Relaxed structures: NbW3S7Se

One point defect at a time was put into NbW3S7Se: S vacancy (site 6 of 7); S interstitial. The perfect cell has 24 atoms. Its lattice was held, and the atoms relaxed.

NbW3S7Se (Cm), relaxed in r2SCAN+D3(BJ):
{"group": "Cm", "cell": {"a": 25.314, "b": 3.227, "c": 5.594, "beta": 102.76}, "sites": [["Nb", "2a", 0.1258, 0.5, 0.2974], ["S", "2a", 0.0621, 0, 0.401], ["S", "2a", 0.0635, 0.5, 0.8917], ["S", "2a", 0.1881, 0.5, 0.0166], ["S", "2a", 0.1896, 0, 0.5282], ["S", "2a", 0.3104, 0.5, 0.4772], ["S", "2a", 0.3116, 0, 0.9775], ["S", "2a", 0.4352, 0.5, 0.6015], ["Se", "2a", 0.4418, 0, 0.108], ["W", "2a", 0.1259, 0, 0.7888], ["W", "2a", 0.373, 0.5, 0.2089], ["W", "2a", 0.373, 0, 0.7031]]}

NbW3S7Se (Cm), relaxed in rVV10:
{"group": "Cm", "cell": {"a": 25.522, "b": 3.274, "c": 5.672, "beta": 102.83}, "sites": [["Nb", "2a", 0.1259, 0.5, 0.2969], ["S", "2a", 0.0618, 0, 0.4005], ["S", "2a", 0.063, 0.5, 0.8914], ["S", "2a", 0.1887, 0.5, 0.0173], ["S", "2a", 0.1899, 0, 0.5283], ["S", "2a", 0.3097, 0.5, 0.4767], ["S", "2a", 0.3111, 0, 0.977], ["S", "2a", 0.4356, 0.5, 0.6019], ["Se", "2a", 0.4426, 0, 0.1088], ["W", "2a", 0.1259, 0, 0.7894], ["W", "2a", 0.3728, 0.5, 0.2089], ["W", "2a", 0.3729, 0, 0.7029]]}

NbW3S7Se (Cm), relaxed in r2SCAN+D3(BJ)-ATM:
{"group": "Cm", "cell": {"a": 25.536, "b": 3.232, "c": 5.602, "beta": 102.67}, "sites": [["Nb", "2a", 0.1259, 0.5, 0.2976], ["S", "2a", 0.0627, 0, 0.4016], ["S", "2a", 0.0641, 0.5, 0.8924], ["S", "2a", 0.1876, 0.5, 0.016], ["S", "2a", 0.189, 0, 0.5277], ["S", "2a", 0.3109, 0.5, 0.4777], ["S", "2a", 0.3122, 0, 0.9781], ["S", "2a", 0.4346, 0.5, 0.6009], ["Se", "2a", 0.4412, 0, 0.1073], ["W", "2a", 0.1259, 0, 0.7887], ["W", "2a", 0.373, 0, 0.7031], ["W", "2a", 0.373, 0.5, 0.2089]]}

A neutral S vacancy (site 6 of 7) in NbW3S7Se (Cm), 24-atom cell, relaxed in r2SCAN+D3(BJ):
23
Lattice="0 6.4544 0 1.1623 3.2272 -5.4721 -12.6559 -1.6136 0.1699" pbc="T T T"
S -6.765 3.257 -5.269
S -6.765 6.424 -5.269
Se -0.441 4.836 -4.844
Se -0.441 8.073 -4.844
W -2.304 3.227 -4.269
W -2.298 6.454 -4.269
Nb -8.681 3.136 -3.697
Nb -8.682 6.545 -3.698
S -10.367 4.841 -3.135
S -4.199 3.228 -2.779
S -4.196 6.454 -2.782
S -7.233 1.613 -2.482
S -7.337 4.841 -2.535
S -1.182 3.227 -2.143
S -1.178 6.455 -2.141
W -2.875 1.613 -1.565
W -2.875 4.842 -1.565
W -9.195 1.614 -1.112
W -9.217 4.841 -1.023
S -10.9 0.03 -0.494
S -10.9 3.198 -0.494
S -4.747 1.615 -0.042
S -4.747 4.84 -0.043

A neutral S vacancy (site 6 of 7) in NbW3S7Se (Cm), 24-atom cell, relaxed in rVV10:
23
Lattice="0 6.5473 0 1.1784 3.2736 -5.5485 -12.7595 -1.6368 0.1873" pbc="T T T"
S -6.803 3.303 -5.33
S -6.803 6.518 -5.33
Se -0.417 4.906 -4.906
Se -0.417 8.189 -4.906
W -2.32 3.274 -4.325
W -2.313 6.547 -4.324
Nb -8.747 3.189 -3.743
Nb -8.748 6.632 -3.743
S -10.457 4.91 -3.171
S -4.243 3.274 -2.815
S -4.241 6.547 -2.817
S -7.383 4.911 -2.561
S -7.29 1.637 -2.508
S -1.178 3.274 -2.168
S -1.175 6.547 -2.167
W -2.898 1.636 -1.584
W -2.898 4.911 -1.584
W -9.273 1.637 -1.108
W -9.291 4.91 -1.027
S -11.003 0.028 -0.487
S -11.003 3.246 -0.487
S -4.796 1.638 -0.04
S -4.798 4.909 -0.04

A neutral S vacancy (site 6 of 7) in NbW3S7Se (Cm), 24-atom cell, relaxed in r2SCAN+D3(BJ)-ATM:
23
Lattice="0 6.4638 0 1.1642 3.2319 -5.48 -12.7674 -1.6159 0.1508" pbc="T T T"
S -6.844 3.262 -5.29
S -6.844 6.434 -5.29
Se -0.469 4.844 -4.858
Se -0.469 8.084 -4.858
W -2.332 3.232 -4.281
W -2.326 6.464 -4.281
Nb -8.761 3.141 -3.715
Nb -8.761 6.554 -3.715
S -10.447 4.848 -3.153
S -4.227 3.232 -2.789
S -4.225 6.463 -2.792
S -7.417 4.848 -2.552
S -7.312 1.615 -2.498
S -1.212 3.232 -2.152
S -1.208 6.464 -2.151
W -2.904 1.615 -1.574
W -2.904 4.849 -1.574
W -9.274 1.616 -1.128
W -9.299 4.848 -1.037
S -10.98 0.03 -0.507
S -10.98 3.202 -0.507
S -4.775 1.617 -0.048
S -4.776 4.847 -0.048

A neutral S interstitial in NbW3S7Se (Cm), 24-atom cell, relaxed in r2SCAN+D3(BJ) (doubtful: the cells may differ in a second way, such as a distortion that only some of them made, so their differences needn't come from the stated change):
25
Lattice="0 6.4544 0 1.1623 3.2272 -5.4721 -12.6559 -1.6136 0.1699" pbc="T T T"
Se -0.119 4.062 -5.252
Se -0.097 7.298 -5.236
S -5.388 7.294 -4.95
S -7.305 7.292 -4.894
S -7.063 4.067 -4.819
W -1.941 2.462 -4.658
W -1.936 5.671 -4.658
Nb -8.978 4.066 -3.286
Nb -9.049 0.839 -3.191
S -3.824 5.648 -3.15
S -3.826 2.486 -3.149
S -10.749 2.47 -2.682
S -10.741 5.662 -2.68
S -0.819 2.429 -2.546
S -0.82 5.704 -2.543
W -2.526 0.84 -1.96
S -7.647 2.453 -1.998
W -2.446 4.066 -1.972
S -7.644 5.679 -1.998
W -9.618 -0.699 -0.595
W -9.622 2.377 -0.595
S -4.281 4.065 -0.486
S -4.416 0.84 -0.436
S -11.304 0.838 0.038
S -11.235 4.067 0.03

A neutral S interstitial in NbW3S7Se (Cm), 24-atom cell, relaxed in rVV10 (doubtful: the cells may differ in a second way, such as a distortion that only some of them made, so their differences needn't come from the stated change):
25
Lattice="0 6.5473 0 1.1784 3.2736 -5.5485 -12.7595 -1.6368 0.1873" pbc="T T T"
Se -0.104 4.121 -5.331
Se -0.082 7.404 -5.315
S -5.417 7.393 -5.03
S -7.096 4.126 -4.861
S -7.36 7.397 -4.931
W -1.96 2.5 -4.73
W -1.956 5.751 -4.73
Nb -9.037 4.125 -3.304
Nb -9.116 0.851 -3.205
S -3.875 2.522 -3.201
S -3.873 5.728 -3.202
S -10.837 2.507 -2.697
S -10.829 5.742 -2.695
S -0.819 2.462 -2.589
S -0.821 5.789 -2.586
W -2.555 0.852 -1.995
S -7.688 2.488 -2.003
W -2.468 4.125 -2.012
S -7.684 5.762 -2.003
W -9.69 -0.702 -0.581
W -9.695 2.405 -0.582
S -4.473 0.853 -0.45
S -4.32 4.125 -0.507
S -11.4 0.85 0.065
S -11.331 4.126 0.056

A neutral S interstitial in NbW3S7Se (Cm), 24-atom cell, relaxed in r2SCAN+D3(BJ)-ATM (doubtful: the cells may differ in a second way, such as a distortion that only some of them made, so their differences needn't come from the stated change):
25
Lattice="0 6.4638 0 1.1642 3.2319 -5.48 -12.7674 -1.6159 0.1508" pbc="T T T"
Se -0.135 4.069 -5.258
Se -0.115 7.308 -5.241
S -7.153 4.073 -4.851
S -7.383 7.303 -4.927
S -5.466 7.3 -4.94
W -1.959 2.464 -4.663
W -1.955 5.681 -4.663
Nb -9.069 4.072 -3.315
Nb -9.137 0.84 -3.22
S -3.844 2.487 -3.151
S -3.842 5.657 -3.152
S -10.838 2.473 -2.709
S -10.831 5.672 -2.707
S -0.838 2.434 -2.547
S -0.839 5.71 -2.544
W -2.543 0.84 -1.961
S -7.738 2.457 -2.026
W -2.469 4.072 -1.97
S -7.735 5.688 -2.027
W -9.706 -0.7 -0.62
W -9.71 2.382 -0.62
S -4.311 4.071 -0.478
S -4.432 0.842 -0.434
S -11.395 0.839 0.014
S -11.322 4.074 0.006
